Relaxed structures: SnSi3

A uniaxial stress strained SnSi3 along [100]. Positive strain is tensile. The atoms and the rest of the lattice relaxed, so that the only stress is the imposed one.

SnSi3 (P-4m2), relaxed in LDA (VASP):
{"group": "P-4m2", "cell": {"a": 4.014, "c": 5.715}, "sites": [["Si", "1b", 0.5, 0.5, 0], ["Si", "2g", 0, 0.5, 0.7756], ["Sn", "1d", 0, 0, 0.5]]}

SnSi3 (P-4m2), relaxed in SCAN (VASP):
{"group": "P-4m2", "cell": {"a": 4.024, "c": 5.74}, "sites": [["Si", "1b", 0.5, 0.5, 0], ["Si", "2g", 0, 0.5, 0.7748], ["Sn", "1d", 0, 0, 0.5]]}

SnSi3 (P-4m2), -3% uniaxial strain along [100], relaxed in r2SCAN (VASP):
{"group": "Pmm2", "cell": {"a": 3.912, "b": 4.039, "c": 5.814}, "sites": [["Si", "1b", 0, 0.5, 0.7727], ["Si", "1c", 0.5, 0, 0.2231], ["Si", "1d", 0.5, 0.5, 0.0017], ["Sn", "1a", 0, 0, 0.5025]]}

SnSi3 (P-4m2), -3% uniaxial strain along [100], relaxed in PBEsol (Quantum ESPRESSO):
{"group": "Pmm2", "cell": {"a": 3.903, "b": 4.03, "c": 5.799}, "sites": [["Si", "1b", 0, 0.5, 0.7728], ["Si", "1c", 0.5, 0, 0.2222], ["Si", "1d", 0.5, 0.5, 0.0021], ["Sn", "1a", 0, 0, 0.5029]]}

SnSi3 (P-4m2), -3% uniaxial strain along [100], relaxed in LDA (VASP):
{"group": "Pmm2", "cell": {"a": 3.893, "b": 4.02, "c": 5.789}, "sites": [["Si", "1b", 0, 0.5, 0.7734], ["Si", "1c", 0.5, 0, 0.2215], ["Si", "1d", 0.5, 0.5, 0.0021], ["Sn", "1a", 0, 0, 0.503]]}

SnSi3 (P-4m2), -3% uniaxial strain along [100], relaxed in SCAN (VASP):
{"group": "Pmm2", "cell": {"a": 3.903, "b": 4.03, "c": 5.801}, "sites": [["Si", "1b", 0, 0.5, 0.7729], ["Si", "1c", 0.5, 0, 0.223], ["Si", "1d", 0.5, 0.5, 0.0018], ["Sn", "1a", 0, 0, 0.5024]]}

SnSi3 (P-4m2), -1.5% uniaxial strain along [100], relaxed in r2SCAN (VASP):
{"group": "Pmm2", "cell": {"a": 3.973, "b": 4.036, "c": 5.783}, "sites": [["Si", "1b", 0, 0.5, 0.7737], ["Si", "1c", 0.5, 0, 0.2243], ["Si", "1d", 0.5, 0.5, 0.0008], ["Sn", "1a", 0, 0, 0.5013]]}

SnSi3 (P-4m2), -1.5% uniaxial strain along [100], relaxed in PBEsol (Quantum ESPRESSO):
{"group": "Pmm2", "cell": {"a": 3.964, "b": 4.028, "c": 5.761}, "sites": [["Si", "1b", 0, 0.5, 0.7738], ["Si", "1c", 0.5, 0, 0.2239], ["Si", "1d", 0.5, 0.5, 0.0009], ["Sn", "1a", 0, 0, 0.5013]]}

SnSi3 (P-4m2), -1.5% uniaxial strain along [100], relaxed in LDA (VASP):
{"group": "Pmm2", "cell": {"a": 3.953, "b": 4.017, "c": 5.75}, "sites": [["Si", "1b", 0, 0.5, 0.7745], ["Si", "1c", 0.5, 0, 0.2232], ["Si", "1d", 0.5, 0.5, 0.001], ["Sn", "1a", 0, 0, 0.5014]]}

SnSi3 (P-4m2), -1.5% uniaxial strain along [100], relaxed in SCAN (VASP):
{"group": "Pmm2", "cell": {"a": 3.963, "b": 4.027, "c": 5.771}, "sites": [["Si", "1b", 0, 0.5, 0.7738], ["Si", "1c", 0.5, 0, 0.224], ["Si", "1d", 0.5, 0.5, 0.0007], ["Sn", "1a", 0, 0, 0.5014]]}

SnSi3 (P-4m2), +1.5% uniaxial strain along [100], relaxed in r2SCAN (VASP):
{"group": "Pmm2", "cell": {"a": 4.03, "b": 4.094, "c": 5.719}, "sites": [["Si", "1b", 0, 0.5, 0.7736], ["Si", "1c", 0.5, 0, 0.2244], ["Si", "1d", 0.5, 0.5, 0.0008], ["Sn", "1a", 0, 0, 0.5013]]}

SnSi3 (P-4m2), +1.5% uniaxial strain along [100], relaxed in PBEsol (Quantum ESPRESSO):
{"group": "Pmm2", "cell": {"a": 4.021, "b": 4.085, "c": 5.692}, "sites": [["Si", "1b", 0, 0.5, 0.7738], ["Si", "1c", 0.5, 0, 0.2239], ["Si", "1d", 0.5, 0.5, 0.0009], ["Sn", "1a", 0, 0, 0.5014]]}

SnSi3 (P-4m2), +1.5% uniaxial strain along [100], relaxed in LDA (VASP):
{"group": "Pmm2", "cell": {"a": 4.011, "b": 4.074, "c": 5.679}, "sites": [["Si", "1b", 0, 0.5, 0.7745], ["Si", "1c", 0.5, 0, 0.2233], ["Si", "1d", 0.5, 0.5, 0.0009], ["Sn", "1a", 0, 0, 0.5014]]}

SnSi3 (P-4m2), +1.5% uniaxial strain along [100], relaxed in SCAN (VASP):
{"group": "Pmm2", "cell": {"a": 4.02, "b": 4.084, "c": 5.707}, "sites": [["Si", "1b", 0, 0.5, 0.7737], ["Si", "1c", 0.5, 0, 0.2241], ["Si", "1d", 0.5, 0.5, 0.0006], ["Sn", "1a", 0, 0, 0.5016]]}

SnSi3 (P-4m2), +3% uniaxial strain along [100], relaxed in r2SCAN (VASP):
{"group": "Pmm2", "cell": {"a": 4.028, "b": 4.154, "c": 5.685}, "sites": [["Si", "1b", 0, 0.5, 0.7725], ["Si", "1c", 0.5, 0, 0.2234], ["Si", "1d", 0.5, 0.5, 0.0015], ["Sn", "1a", 0, 0, 0.5026]]}

SnSi3 (P-4m2), +3% uniaxial strain along [100], relaxed in PBEsol (Quantum ESPRESSO):
{"group": "Pmm2", "cell": {"a": 4.018, "b": 4.145, "c": 5.654}, "sites": [["Si", "1b", 0, 0.5, 0.7728], ["Si", "1c", 0.5, 0, 0.2227], ["Si", "1d", 0.5, 0.5, 0.0018], ["Sn", "1a", 0, 0, 0.5027]]}

SnSi3 (P-4m2), +3% uniaxial strain along [100], relaxed in LDA (VASP):
{"group": "Pmm2", "cell": {"a": 4.007, "b": 4.134, "c": 5.641}, "sites": [["Si", "1b", 0, 0.5, 0.7734], ["Si", "1c", 0.5, 0, 0.2219], ["Si", "1d", 0.5, 0.5, 0.0019], ["Sn", "1a", 0, 0, 0.5029]]}

SnSi3 (P-4m2), +3% uniaxial strain along [100], relaxed in SCAN (VASP):
{"group": "Pmm2", "cell": {"a": 4.017, "b": 4.144, "c": 5.673}, "sites": [["Si", "1b", 0, 0.5, 0.7726], ["Si", "1c", 0.5, 0, 0.223], ["Si", "1d", 0.5, 0.5, 0.0011], ["Sn", "1a", 0, 0, 0.5032]]}

SnSi3 (P-4m2), +3% uniaxial strain along [100], other dimensions held, relaxed in r2SCAN (VASP):
{"group": "Pmm2", "cell": {"a": 4.033, "b": 4.154, "c": 5.751}, "sites": [["Si", "1b", 0, 0.5, 0.7725], ["Si", "1c", 0.5, 0, 0.2239], ["Si", "1d", 0.5, 0.5, 0.0013], ["Sn", "1a", 0, 0, 0.5023]]}

SnSi3 (P-4m2), +3% uniaxial strain along [100], other dimensions held, relaxed in PBEsol (Quantum ESPRESSO):
{"group": "Pmm2", "cell": {"a": 4.024, "b": 4.145, "c": 5.727}, "sites": [["Si", "1b", 0, 0.5, 0.7727], ["Si", "1c", 0.5, 0, 0.2233], ["Si", "1d", 0.5, 0.5, 0.0016], ["Sn", "1a", 0, 0, 0.5024]]}

SnSi3 (P-4m2), +3% uniaxial strain along [100], other dimensions held, relaxed in LDA (VASP):
{"group": "Pmm2", "cell": {"a": 4.014, "b": 4.134, "c": 5.715}, "sites": [["Si", "1b", 0, 0.5, 0.7732], ["Si", "1c", 0.5, 0, 0.2227], ["Si", "1d", 0.5, 0.5, 0.0015], ["Sn", "1a", 0, 0, 0.5025]]}

SnSi3 (P-4m2), +3% uniaxial strain along [100], other dimensions held, relaxed in SCAN (VASP):
{"group": "Pmm2", "cell": {"a": 4.024, "b": 4.144, "c": 5.739}, "sites": [["Si", "1b", 0, 0.5, 0.7727], ["Si", "1c", 0.5, 0, 0.2236], ["Si", "1d", 0.5, 0.5, 0.0011], ["Sn", "1a", 0, 0, 0.5027]]}
